Crystal record: Ir2Tl5 (C2/c)

Ir2Tl5 was built from Ir2In5 (C2/c) by replacing In by Tl.

The geometry is from r2SCAN (our DFT code, 500 eV cutoff) under symmetry constraints. Values from the hybrid HSE06 (our DFT code) and PBEsol (our DFT code) follow a separate relaxation.

Computing times, on virtual CPUs of a shared AMD EPYC server
Method | k-points | One run
r2SCAN (our DFT code) | 6×6×4 | 86 s on 2 CPUs
PBEsol (our DFT code) | 6×6×4 | 98 s on 1 CPU
OFR2 (VASP) | 6×6×4 | not given
r2SCAN (our DFT code, second run) | 6×6×4 | 65 s on 2 CPUs
HSE06 (our DFT code) | 6×6×4 | 63 s on 12 CPUs
HSE12s (our DFT code) | 6×6×4 | 72 s on 12 CPUs
One run is the wall time to compute the 14-atom cell from scratch, at fixed geometry with those k-points, plus any analysis of its bands, orbitals and charges, which differs between methods.

The cell's proportions changed by 27% as it relaxed. HSE06 tends to make a metal's bands too wide and its moments too large, so a GGA is often nearer to measurement. The density of states is a broadened average over interpolated bands, and can be 20% or more from the value at the Fermi level itself.

The crystal is monoclinic (C2/c). Its primitive cell in extended XYZ format, in Å:
14
Lattice="7.4065 -3.1691 0.2214 7.4065 3.1691 0.2214 -1.5598 0 7.031" pbc="T T T"
Tl 6.237 2.631 5.495
Tl 7.017 -2.631 1.979
Tl 7.292 -0.646 6.716
Tl 5.961 0.646 0.758
Tl 5.182 -0.646 4.273
Tl 8.072 0.646 3.2
Tl 2.736 0.589 2.263
Tl 10.517 -0.589 5.211
Tl 11.297 0.589 1.695
Tl 1.956 -0.589 5.779
Ir 8.166 -1.809 4.416
Ir 5.087 1.809 3.058
Ir 4.307 -1.809 6.573
Ir 8.946 1.809 0.901

Property | r2SCAN | HSE06 | PBEsol
Formation energy (eV/atom) | 0.236 | 0.215 | 0.280
Volume per atom (Å³) | 23.73 | 23.32 | 22.82
Bulk modulus (GPa) | 61 | n/a | 73
Density of states within 0.4 eV of E_F (states/eV per atom) | 0.49 | 0.40 | 0.51
Shear modulus (GPa) | 20 | n/a | 21
Debye temperature from elasticity (K) | 140 | n/a | 141

It has no band gap in r2SCAN, and the states at the Fermi level are mainly Tl p and Ir d. It has none in HSE06 or HSE12s either.

At 0 K, PBEsol finds no imaginary vibration at the zone centre. In r2SCAN it is unstable against its elements.